Relaxed structures: GaAlO3

In a sheet of GaAlO3, one Ga atom in 7 was replaced by Zn, Sn or Hg. All runs used one cell of 35 atoms, in which the atoms and the in-plane lattice relaxed.

A sheet of GaAlO3, relaxed in PBEsol (VASP):
35
Lattice="-7.4339 2.5752 0 1.4868 -7.7256 0 0 0 17.25" pbc="T T F"
O -2.974 -5.15 6.347
O 0 -5.15 6.347
O -4.46 -2.575 6.347
O -1.487 -2.575 6.347
O -5.947 0 6.347
O -2.974 0 6.347
O 0 0 6.347
Ga 0 -6.867 7.081
Ga -4.46 -4.292 7.081
Ga -1.487 -4.292 7.081
Ga -5.947 -1.717 7.081
Ga -2.974 -1.717 7.081
Ga 0 -1.717 7.081
Ga -4.46 0.858 7.081
O 0 -6.867 8.866
O -4.46 -4.292 8.866
O -1.487 -4.292 8.866
O -5.947 -1.717 8.866
O -2.974 -1.717 8.866
O 0 -1.717 8.866
O -4.46 0.858 8.866
Al -1.487 -6.009 10.116
Al -5.947 -3.434 10.116
Al -2.974 -3.434 10.116
Al 0 -3.434 10.116
Al -4.46 -0.858 10.116
Al -1.487 -0.858 10.116
Al -5.947 1.717 10.116
O -2.974 -5.15 10.765
O 0 -5.15 10.765
O -4.46 -2.575 10.765
O -1.487 -2.575 10.765
O -5.947 0 10.765
O -2.974 0 10.765
O 0 0 10.765

Zn substituting for Ga in a sheet of GaAlO3, 1 in 7, spin-polarized, relaxed in PBEsol (VASP):
35
Lattice="-7.45 2.5808 0 1.49 -7.7423 0 0 0 17.25" pbc="T T F"
O -2.919 -5.197 6.319
O -4.47 -2.51 6.319
O -0.061 -0.035 6.319
O 0.014 -5.155 6.405
O -1.491 -2.596 6.405
O -5.973 0.009 6.405
O -2.98 0 6.41
Ga 0.024 -6.89 7.067
Zn -4.47 -4.301 7.07
Ga -1.51 -4.321 7.074
Ga -5.933 -1.727 7.074
Ga -2.999 -1.737 7.067
Ga -0.008 -1.693 7.074
Ga -4.475 0.885 7.067
O 0.008 -6.884 8.884
O -1.487 -4.315 8.889
O -5.95 -1.711 8.889
O -2.986 -1.726 8.884
O -0.013 -1.716 8.889
O -4.472 0.868 8.884
O -4.47 -4.301 8.975
Al -1.476 -6.022 10.072
Al -5.942 -3.452 10.071
Al -2.999 -3.451 10.071
Al 0 -3.441 10.078
Al -1.497 -0.872 10.072
Al -4.477 -0.848 10.072
Al -5.959 1.742 10.071
O -2.98 0 10.75
O -2.96 -5.172 10.781
O 0.015 -5.164 10.753
O -4.471 -2.558 10.781
O -1.5 -2.592 10.753
O -5.965 0.014 10.753
O -0.019 -0.012 10.781

Sn substituting for Ga in a sheet of GaAlO3, 1 in 7, spin-polarized, relaxed in PBEsol (VASP):
35
Lattice="-7.5051 2.5999 0 1.501 -7.7996 0 0 0 17.25" pbc="T T F"
O -2.822 -5.311 6.23
O -4.497 -2.388 6.23
O -0.187 -0.1 6.23
O 0.046 -5.192 6.378
O -1.517 -2.644 6.378
O -6.034 0.036 6.378
O -3.002 0 6.381
Sn -4.503 -4.333 6.917
Ga -0.031 -6.917 7.092
Ga -1.462 -4.359 7.1
Ga -0.042 -1.754 7.1
Ga -6.001 -1.686 7.1
Ga -2.973 -1.714 7.092
Ga -4.501 0.832 7.092
O 0.012 -6.932 8.882
O -1.499 -4.351 8.888
O -4.503 -4.333 8.899
O -5.99 -1.723 8.888
O -3.007 -1.744 8.882
O -0.016 -1.726 8.888
O -4.51 0.876 8.882
Al -1.502 -6.063 10.12
Al -6.011 -3.465 10.142
Al -2.998 -3.461 10.142
Al 0 -3.466 10.141
Al -4.505 -0.869 10.12
Al -1.498 -0.867 10.12
Al -6.002 1.727 10.142
O -6.002 -5.2 10.772
O -3.003 -5.198 10.772
O -0.001 -5.199 10.774
O -4.504 -2.602 10.772
O -1.5 -2.599 10.774
O -6.004 -0.001 10.774
O -3.002 0 10.756

Hg substituting for Ga in a sheet of GaAlO3, 1 in 7, spin-polarized, relaxed in PBEsol (VASP):
35
Lattice="-7.5032 2.5992 0 1.5006 -7.7976 0 0 0 17.25" pbc="T T F"
O -2.736 -5.354 6.155
O -4.5 -2.291 6.155
O -0.268 -0.152 6.155
O 0.067 -5.188 6.436
O -1.525 -2.662 6.436
O -6.045 0.053 6.436
O -3.001 0 6.47
Hg -4.502 -4.332 6.974
Ga 0.016 -6.932 7.066
Ga -1.491 -4.388 7.078
Ga -5.959 -1.696 7.078
Ga -3.01 -1.746 7.066
Ga -0.053 -1.713 7.078
Ga -4.509 0.881 7.066
O 0.051 -6.948 8.891
O -1.509 -4.375 8.897
O -3.041 -1.768 8.891
O -5.961 -1.719 8.897
O -0.033 -1.704 8.897
O -4.513 0.918 8.891
O -4.502 -4.332 9.111
Al -1.488 -6.053 10.064
Al -5.997 -3.477 10.119
Al -3.014 -3.464 10.119
Al 0 -3.466 10.106
Al -4.519 -0.861 10.064
Al -1.497 -0.884 10.064
Al -5.995 1.743 10.119
O -3.001 0 10.713
O -2.968 -5.211 10.82
O 0.011 -5.198 10.758
O -4.508 -2.564 10.82
O -1.506 -2.609 10.758
O -6.008 0.009 10.758
O -0.028 -0.023 10.82
